Crystal record: Na3ClBr2 (P-3m1)

This crystal was derived from Cs3ClBr2 (P-3m1) by replacing Cs by Na.

How was it computed?
Structure relaxed by HSE06 in our DFT code. Relaxed separately: r2SCAN (our DFT code) and PBEsol+SOC (our DFT code).

Computing times, on virtual CPUs of a shared AMD EPYC server
Method | k-points | One run
HSE06 (our DFT code) | 7×7×3 | 30 s on 2 CPUs
r2SCAN (our DFT code) | 7×7×3 | 13 s on 1 CPU
PBEsol+SOC (our DFT code) | 7×7×3 | 20 s on 1 CPU
MS2 (GPAW) | 7×7×3 | not given
DD-r2SCANH (VASP) | 4×4×1 | not given
HSE06+BSE (VASP) | 7×7×3 | not given
One run is the wall time to compute the 6-atom cell from scratch, at fixed geometry with those k-points, plus any analysis of its bands, orbitals and charges, which differs between methods. One run of DD-r2SCANH (VASP) leaves out the run for its permittivity. The time of a method with +BSE in its name includes its semilocal bands and screening, but not the run whose gap it borrows.

The formation energy's elemental references include the Br2 molecule.

Where are the atoms?
The crystal is trigonal (P-3m1). Its primitive cell in JSON:
{"lattice_angstrom": [[4.1573, 0.0, 0.0], [-2.0787, 3.6004, 0.0], [0.0, 0.0, 10.1893]], "species": ["Cl", "Br", "Br", "Na", "Na", "Na"], "fractional": [[0.0, 0.0, 0.5], [0.3333, 0.6667, 0.8278], [0.6667, 0.3333, 0.1722], [0.0, 0.0, 0.0], [0.3333, 0.6667, 0.3443], [0.6667, 0.3333, 0.6557]]}

What does the calculation predict?
Band gap (eV): HSE06 gives 5.40, r2SCAN gives 5.02, PBEsol+SOC gives 3.95
Formation energy (eV/atom): HSE06 gives −1.810, r2SCAN gives −1.958, PBEsol+SOC gives −1.728
Volume per atom (Å³): HSE06 gives 25.42, r2SCAN gives 24.85, PBEsol+SOC gives 24.66
Bulk modulus (GPa): PBEsol+SOC gives 23
Harmonic-mean electron mass (m_e): r2SCAN gives 0.354, PBEsol+SOC gives 0.332

In HSE06 the gap is direct. The hybrid DD-r2SCANH in the program VASP disagrees on the band gap, giving 7.41 eV. TM in the program VASP has no result, as its relaxation didn't settle in 14 steps. Excitons were added by the Bethe-Salpeter equation (HSE06+BSE, in VASP), on r2SCAN bands moved rigidly to the gap of HSE06. In tests, such excitons' binding energies lay 10 to 90% above those of published calculations. The ions are held still. In a polar crystal their screening weakens the real binding, at times severalfold if it is well under 1 eV. The equation's k-mesh and limited bands can put its refractive index 5% off, or 10% near the absorption edge. HSE06's gap is often 1 to 3 eV too narrow in a wide-gap crystal, and about 1 eV in a thin film, which puts the excitons too low by as much, and an index up to 15% too high. In HSE06+BSE, the lowest direct exciton's binding energy is 0.84 eV, the lowest bright exciton's energy is 4.57 eV and the mean refractive index at 589 nm is 1.85. The binding energy counts from the smallest direct gap, and that exciton is bright.

What is known of its stability?
At 0 K, HSE06 finds no imaginary vibration at the zone centre.